Relaxed structures: In4N2PAs

In In4N2PAs, one N atom in 8 (site 2 of 2) was replaced by C, O or S. All runs used one cell of 32 atoms, in which the atoms and the lattice relaxed.

In4N2PAs (R3m), relaxed in r2SCAN:
{"group": "R3m", "cell": {"a": 3.862, "c": 38.763}, "sites": [["As", "3a", 0, 0, 0.5554], ["In", "3a", 0, 0, 0.0124], ["In", "3a", 0, 0, 0.2535], ["In", "3a", 0, 0, 0.4869], ["In", "3a", 0, 0, 0.7497], ["N", "3a", 0, 0, 0.0683], ["N", "3a", 0, 0, 0.8056], ["P", "3a", 0, 0, 0.3181]]}

In4N2PAs (R3m), relaxed in PBEsol:
{"group": "R3m", "cell": {"a": 3.839, "c": 38.743}, "sites": [["As", "3a", 0, 0, 0.4448], ["In", "3a", 0, 0, 0.2504], ["In", "3a", 0, 0, 0.5133], ["In", "3a", 0, 0, 0.7462], ["In", "3a", 0, 0, 0.9874], ["N", "3a", 0, 0, 0.1944], ["N", "3a", 0, 0, 0.9317], ["P", "3a", 0, 0, 0.6819]]}

In4N2PAs (R3m), relaxed in HSE06:
{"group": "R3m", "cell": {"a": 3.853, "c": 38.715}, "sites": [["As", "3a", 0, 0, 0.5554], ["In", "3a", 0, 0, 0.0124], ["In", "3a", 0, 0, 0.2535], ["In", "3a", 0, 0, 0.487], ["In", "3a", 0, 0, 0.7497], ["N", "3a", 0, 0, 0.0682], ["N", "3a", 0, 0, 0.8056], ["P", "3a", 0, 0, 0.3182]]}

C substituting for N (site 2 of 2) in In4N2PAs (R3m), 1 in 8, relaxed in r2SCAN:
{"group": "R3m", "cell": {"a": 7.692, "c": 39.135}, "sites": [["As", "3a", 0, 0, 0.9449], ["As", "9b", 0.0046, 0.5023, 0.9447], ["C", "3a", 0, 0, 0.6939], ["In", "3a", 0, 0, 0.0136], ["In", "3a", 0, 0, 0.2446], ["In", "3a", 0, 0, 0.4871], ["In", "3a", 0, 0, 0.7496], ["In", "9b", 0.0003, 0.5002, 0.4873], ["In", "9b", 0.0016, 0.5008, 0.75], ["In", "9b", 0.002, 0.501, 0.2461], ["In", "9b", 0.1686, 0.3372, 0.3472], ["N", "3a", 0, 0, 0.4319], ["N", "9b", 0.1669, 0.3338, 0.0278], ["N", "9b", 0.168, 0.3359, 0.7658], ["P", "3a", 0, 0, 0.1814], ["P", "9b", 0.0003, 0.5001, 0.1821]]}

C substituting for N (site 2 of 2) in In4N2PAs (R3m), 1 in 8, relaxed in PBEsol:
{"group": "R3m", "cell": {"a": 7.645, "c": 39.116}, "sites": [["As", "3a", 0, 0, 0.9451], ["As", "9b", 0.006, 0.503, 0.945], ["C", "3a", 0, 0, 0.6938], ["In", "3a", 0, 0, 0.0138], ["In", "3a", 0, 0, 0.244], ["In", "3a", 0, 0, 0.4869], ["In", "3a", 0, 0, 0.7495], ["In", "9b", 0.0011, 0.5006, 0.4871], ["In", "9b", 0.0015, 0.5007, 0.75], ["In", "9b", 0.0025, 0.5013, 0.2459], ["In", "9b", 0.1685, 0.3371, 0.3474], ["N", "3a", 0, 0, 0.4319], ["N", "9b", 0.1671, 0.3341, 0.0278], ["N", "9b", 0.1676, 0.3353, 0.7657], ["P", "3a", 0, 0, 0.1811], ["P", "9b", 0.0004, 0.5002, 0.1822]]}

C substituting for N (site 2 of 2) in In4N2PAs (R3m), 1 in 8, relaxed in HSE06:
{"group": "R3m", "cell": {"a": 7.67, "c": 39.132}, "sites": [["As", "3a", 0, 0, 0.0551], ["As", "9b", 0.1693, 0.3385, 0.3886], ["C", "3a", 0, 0, 0.306], ["In", "3a", 0, 0, 0.2504], ["In", "3a", 0, 0, 0.513], ["In", "3a", 0, 0, 0.7557], ["In", "3a", 0, 0, 0.9863], ["In", "9b", 0.0042, 0.5021, 0.986], ["In", "9b", 0.1669, 0.3338, 0.8461], ["In", "9b", 0.1675, 0.335, 0.5834], ["In", "9b", 0.1677, 0.3355, 0.0874], ["N", "3a", 0, 0, 0.568], ["N", "9b", 0.0003, 0.5001, 0.3054], ["N", "9b", 0.0027, 0.5014, 0.5674], ["P", "3a", 0, 0, 0.8187], ["P", "9b", 0.1668, 0.3337, 0.1513]]}

O substituting for N (site 2 of 2) in In4N2PAs (R3m), 1 in 8, relaxed in r2SCAN:
{"group": "R3m", "cell": {"a": 7.781, "c": 38.489}, "sites": [["As", "3a", 0, 0, 0.0556], ["As", "9b", 0.0029, 0.5014, 0.0558], ["In", "3a", 0, 0, 0.2488], ["In", "3a", 0, 0, 0.512], ["In", "3a", 0, 0, 0.7524], ["In", "3a", 0, 0, 0.9872], ["In", "9b", 0.0004, 0.5002, 0.5122], ["In", "9b", 0.001, 0.5005, 0.2493], ["In", "9b", 0.0019, 0.5009, 0.7532], ["In", "9b", 0.1732, 0.3465, 0.3208], ["N", "3a", 0, 0, 0.5684], ["N", "9b", 0, 0.5, 0.3056], ["N", "9b", 0.1674, 0.3348, 0.9021], ["O", "3a", 0, 0, 0.3053], ["P", "3a", 0, 0, 0.8181], ["P", "9b", 0.0003, 0.5002, 0.8184]]}

O substituting for N (site 2 of 2) in In4N2PAs (R3m), 1 in 8, relaxed in PBEsol:
{"group": "R3m", "cell": {"a": 7.725, "c": 38.561}, "sites": [["As", "3a", 0, 0, 0.9447], ["As", "9b", 0.1681, 0.3363, 0.2779], ["In", "3a", 0, 0, 0.0133], ["In", "3a", 0, 0, 0.2472], ["In", "3a", 0, 0, 0.4876], ["In", "3a", 0, 0, 0.7513], ["In", "9b", 0.0118, 0.5059, 0.013], ["In", "9b", 0.167, 0.334, 0.8208], ["In", "9b", 0.1671, 0.3341, 0.0841], ["In", "9b", 0.1676, 0.3351, 0.5795], ["N", "3a", 0, 0, 0.4316], ["N", "9b", 0.0006, 0.5003, 0.6944], ["N", "9b", 0.0011, 0.5006, 0.4312], ["O", "3a", 0, 0, 0.6946], ["P", "3a", 0, 0, 0.182], ["P", "9b", 0.1668, 0.3337, 0.5149]]}

O substituting for N (site 2 of 2) in In4N2PAs (R3m), 1 in 8, relaxed in HSE06:
{"group": "R3m", "cell": {"a": 7.774, "c": 38.402}, "sites": [["As", "3a", 0, 0, 0.0557], ["As", "9b", 0.003, 0.5015, 0.0559], ["In", "3a", 0, 0, 0.2488], ["In", "3a", 0, 0, 0.5119], ["In", "3a", 0, 0, 0.7522], ["In", "3a", 0, 0, 0.9874], ["In", "9b", 0.0004, 0.5002, 0.5121], ["In", "9b", 0.0012, 0.5006, 0.2493], ["In", "9b", 0.0022, 0.5011, 0.7531], ["In", "9b", 0.1741, 0.3482, 0.3212], ["N", "3a", 0, 0, 0.5682], ["N", "9b", 0.0007, 0.5003, 0.3056], ["N", "9b", 0.1674, 0.3349, 0.902], ["O", "3a", 0, 0, 0.3052], ["P", "3a", 0, 0, 0.8181], ["P", "9b", 0.0004, 0.5002, 0.8184]]}

S substituting for N (site 2 of 2) in In4N2PAs (R3m), 1 in 8, relaxed in r2SCAN:
{"group": "R3m", "cell": {"a": 7.873, "c": 38.662}, "sites": [["As", "3a", 0, 0, 0.9448], ["As", "9b", 0.003, 0.5015, 0.9424], ["In", "3a", 0, 0, 0.0132], ["In", "3a", 0, 0, 0.2453], ["In", "3a", 0, 0, 0.4886], ["In", "3a", 0, 0, 0.7568], ["In", "9b", 0.0001, 0.5001, 0.4889], ["In", "9b", 0.044, 0.522, 0.0098], ["In", "9b", 0.1675, 0.3349, 0.0846], ["In", "9b", 0.1685, 0.3369, 0.5808], ["N", "3a", 0, 0, 0.4322], ["N", "9b", 0.0004, 0.5002, 0.4326], ["N", "9b", 0.1686, 0.3372, 0.0279], ["P", "3a", 0, 0, 0.1808], ["P", "9b", 0.0002, 0.5001, 0.182], ["S", "3a", 0, 0, 0.6914]]}

S substituting for N (site 2 of 2) in In4N2PAs (R3m), 1 in 8, relaxed in PBEsol:
{"group": "R3m", "cell": {"a": 7.824, "c": 38.661}, "sites": [["As", "3a", 0, 0, 0.0549], ["As", "9b", 0.168, 0.336, 0.3907], ["In", "3a", 0, 0, 0.2432], ["In", "3a", 0, 0, 0.5117], ["In", "3a", 0, 0, 0.755], ["In", "3a", 0, 0, 0.9863], ["In", "9b", 0.0013, 0.5006, 0.2487], ["In", "9b", 0.0041, 0.502, 0.753], ["In", "9b", 0.1667, 0.3334, 0.8447], ["In", "9b", 0.1888, 0.3776, 0.3232], ["N", "3a", 0, 0, 0.5678], ["N", "9b", 0, 0.5, 0.5675], ["N", "9b", 0.0024, 0.5012, 0.3053], ["P", "3a", 0, 0, 0.8191], ["P", "9b", 0.1668, 0.3336, 0.1513], ["S", "3a", 0, 0, 0.3087]]}

S substituting for N (site 2 of 2) in In4N2PAs (R3m), 1 in 8, relaxed in HSE06:
{"group": "R3m", "cell": {"a": 7.859, "c": 38.624}, "sites": [["As", "3a", 0, 0, 0.9447], ["As", "9b", 0.0032, 0.5016, 0.9424], ["In", "3a", 0, 0, 0.013], ["In", "3a", 0, 0, 0.2452], ["In", "3a", 0, 0, 0.4886], ["In", "3a", 0, 0, 0.7568], ["In", "9b", 0.0002, 0.5001, 0.4889], ["In", "9b", 0.0439, 0.5219, 0.0097], ["In", "9b", 0.1676, 0.3351, 0.0845], ["In", "9b", 0.1683, 0.3367, 0.5808], ["N", "3a", 0, 0, 0.4324], ["N", "9b", 0.0007, 0.5003, 0.4327], ["N", "9b", 0.169, 0.3379, 0.028], ["P", "3a", 0, 0, 0.1807], ["P", "9b", 0.0002, 0.5001, 0.182], ["S", "3a", 0, 0, 0.6915]]}
